Relaxed structures: Ir2Cl3Br3

In Ir2Cl3Br3, one Cl atom in 12 (site 6 of 6) was replaced by S or Se. All runs used one cell of 32 atoms, in which the atoms and the lattice relaxed.

S substituting for Cl (site 6 of 6) in Ir2Cl3Br3 (Pm), 1 in 12, spin-polarized, relaxed in PBE+D3(BJ):
32
Lattice="-6.3282 -6.198 -0.0095 6.3282 -6.198 -0.0095 0 6.018 10.7204" pbc="T T T"
Ir -1.561 -7.731 0.003
Ir 1.562 -7.722 0.008
Br -3.164 -5.807 0.04
Ir -1.562 -1.524 0.017
Ir 1.561 -1.533 0.012
Br 3.164 -5.798 0.052
Cl -0.003 -6.865 1.572
Cl 0.003 -0.667 1.582
Br -3.164 -2.471 1.676
Br 3.164 -2.483 1.672
Br -0.005 -9.948 3.652
Br 0.005 -3.75 3.661
Cl -3.164 -5.638 3.791
S 3.164 -5.578 3.884
Cl 0.008 -6.501 5.273
Ir -1.577 -4.752 5.318
Ir 1.608 -4.767 5.289
Ir 4.721 -4.767 5.289
Cl -0.008 -0.303 5.282
Ir 1.577 1.446 5.327
Cl -3.164 -2.993 5.368
Cl 3.164 -2.957 5.391
Cl -0.071 -3.839 6.893
Cl 0.071 2.359 6.902
Br -3.164 0.447 7.027
Br 3.164 0.437 6.983
Br -3.164 -2.63 9.057
Br 3.164 -2.618 9.06
Cl 0 -7.006 9.169
Cl 0 -0.807 9.178
Br 0.005 -3.66 10.676
Br -0.005 2.538 10.686

Se substituting for Cl (site 6 of 6) in Ir2Cl3Br3 (Pm), 1 in 12, spin-polarized, relaxed in PBE+D3(BJ):
32
Lattice="-6.3453 -6.1939 -0.0206 6.3453 -6.1939 -0.0206 0 6.0332 10.7487" pbc="T T T"
Ir -1.565 -7.727 -0.01
Ir 1.566 -7.728 -0.018
Br -3.173 -5.806 0.025
Br 3.173 -5.806 0.016
Ir -1.566 -1.535 0.003
Ir 1.565 -1.533 0.011
Cl 0.007 -6.863 1.552
Cl -0.007 -0.669 1.573
Br -3.173 -2.492 1.653
Br 3.173 -2.473 1.673
Br 0.021 -9.913 3.658
Br -0.021 -3.719 3.679
Cl -3.173 -5.604 3.818
Se 3.173 -5.643 3.75
Cl -0.02 -6.476 5.295
Ir 1.587 -4.75 5.292
Ir 4.758 -4.75 5.292
Ir -4.756 -4.718 5.348
Ir -1.59 -4.718 5.348
Cl 0.02 -0.282 5.316
Cl -3.173 -2.955 5.401
Cl 3.173 -2.969 5.365
Cl -0.067 -3.812 6.913
Cl 0.067 2.382 6.933
Br -3.173 0.455 7.005
Br 3.173 0.464 7.024
Br -3.173 -2.61 9.079
Br 3.173 -2.611 9.064
Cl 0.002 -6.99 9.17
Cl -0.002 -0.796 9.19
Br 0 -3.643 10.692
Br 0 2.551 10.712
